Relaxed structures: Hf2Ti2CN3

In Hf2Ti2CN3, one C atom in 4 was replaced by B, O or S. All runs used one cell of 32 atoms, in which the atoms and the lattice relaxed.

Hf2Ti2CN3 (P4/mmm), relaxed in r2SCAN (VASP):
{"group": "P4/mmm", "cell": {"a": 4.411, "c": 4.437}, "sites": [["C", "1c", 0.5, 0.5, 0], ["Hf", "1b", 0, 0, 0.5], ["Hf", "1d", 0.5, 0.5, 0.5], ["N", "1a", 0, 0, 0], ["N", "2e", 0, 0.5, 0.5], ["Ti", "2f", 0, 0.5, 0]]}

Hf2Ti2CN3 (P4/mmm), relaxed in PBEsol (VASP):
{"group": "P4/mmm", "cell": {"a": 4.385, "c": 4.408}, "sites": [["C", "1c", 0.5, 0.5, 0], ["Hf", "1b", 0, 0, 0.5], ["Hf", "1d", 0.5, 0.5, 0.5], ["N", "1a", 0, 0, 0], ["N", "2e", 0, 0.5, 0.5], ["Ti", "2f", 0, 0.5, 0]]}

B substituting for C in Hf2Ti2CN3 (P4/mmm), 1 in 4, relaxed in r2SCAN (VASP):
{"group": "I4/mmm", "cell": {"a": 8.834, "c": 8.903}, "sites": [["B", "2a", 0, 0, 0], ["C", "2b", 0, 0, 0.5], ["C", "4c", 0, 0.5, 0], ["Hf", "4d", 0, 0.5, 0.25], ["Hf", "4e", 0, 0, 0.2535], ["Hf", "8f", 0.25, 0.25, 0.25], ["N", "8h", 0.249, 0.249, 0.5], ["N", "16n", 0, 0.2506, 0.2511], ["Ti", "8i", 0, 0.2505, 0], ["Ti", "8j", 0, 0.2511, 0.5]]}

B substituting for C in Hf2Ti2CN3 (P4/mmm), 1 in 4, relaxed in PBEsol (VASP):
{"group": "I4/mmm", "cell": {"a": 8.782, "c": 8.843}, "sites": [["B", "2a", 0, 0, 0], ["C", "2b", 0, 0, 0.5], ["C", "4c", 0, 0.5, 0], ["Hf", "4d", 0, 0.5, 0.25], ["Hf", "4e", 0, 0, 0.2538], ["Hf", "8f", 0.25, 0.25, 0.25], ["N", "8h", 0.2492, 0.2492, 0.5], ["N", "16n", 0, 0.2505, 0.2509], ["Ti", "8i", 0, 0.2519, 0], ["Ti", "8j", 0, 0.251, 0.5]]}

O substituting for C in Hf2Ti2CN3 (P4/mmm), 1 in 4, relaxed in r2SCAN (VASP):
{"group": "I4/mmm", "cell": {"a": 8.84, "c": 8.842}, "sites": [["C", "2b", 0, 0, 0.5], ["C", "4c", 0, 0.5, 0], ["Hf", "4d", 0, 0.5, 0.25], ["Hf", "4e", 0, 0, 0.2531], ["Hf", "8f", 0.25, 0.25, 0.25], ["N", "8h", 0.2467, 0.2467, 0], ["N", "16n", 0, 0.2482, 0.2468], ["O", "2a", 0, 0, 0], ["Ti", "8i", 0, 0.2673, 0], ["Ti", "8j", 0, 0.2488, 0.5]]}

O substituting for C in Hf2Ti2CN3 (P4/mmm), 1 in 4, relaxed in PBEsol (VASP):
{"group": "I4/mmm", "cell": {"a": 8.786, "c": 8.785}, "sites": [["C", "2b", 0, 0, 0.5], ["C", "4c", 0, 0.5, 0], ["Hf", "4d", 0, 0.5, 0.25], ["Hf", "4e", 0, 0, 0.2522], ["Hf", "8f", 0.25, 0.25, 0.25], ["N", "8h", 0.2471, 0.2471, 0], ["N", "16n", 0, 0.2485, 0.247], ["O", "2a", 0, 0, 0], ["Ti", "8i", 0, 0.2662, 0], ["Ti", "8j", 0, 0.2487, 0.5]]}

S substituting for C in Hf2Ti2CN3 (P4/mmm), 1 in 4, relaxed in r2SCAN (VASP):
{"group": "I4/mmm", "cell": {"a": 8.892, "c": 9.001}, "sites": [["C", "2b", 0, 0, 0.5], ["C", "4c", 0, 0.5, 0], ["Hf", "4d", 0, 0.5, 0.25], ["Hf", "4e", 0, 0, 0.2679], ["Hf", "8f", 0.25, 0.25, 0.25], ["N", "8h", 0.2491, 0.2491, 0], ["N", "16n", 0, 0.2496, 0.25], ["S", "2a", 0, 0, 0], ["Ti", "8i", 0, 0.2728, 0], ["Ti", "8j", 0, 0.251, 0.5]]}

S substituting for C in Hf2Ti2CN3 (P4/mmm), 1 in 4, relaxed in PBEsol (VASP):
{"group": "I4/mmm", "cell": {"a": 8.837, "c": 8.937}, "sites": [["C", "2b", 0, 0, 0.5], ["C", "4c", 0, 0.5, 0], ["Hf", "4d", 0, 0.5, 0.25], ["Hf", "4e", 0, 0, 0.267], ["Hf", "8f", 0.25, 0.25, 0.25], ["N", "8h", 0.2492, 0.2492, 0], ["N", "16n", 0, 0.2498, 0.2501], ["S", "2a", 0, 0, 0], ["Ti", "8i", 0, 0.2716, 0], ["Ti", "8j", 0, 0.2509, 0.5]]}
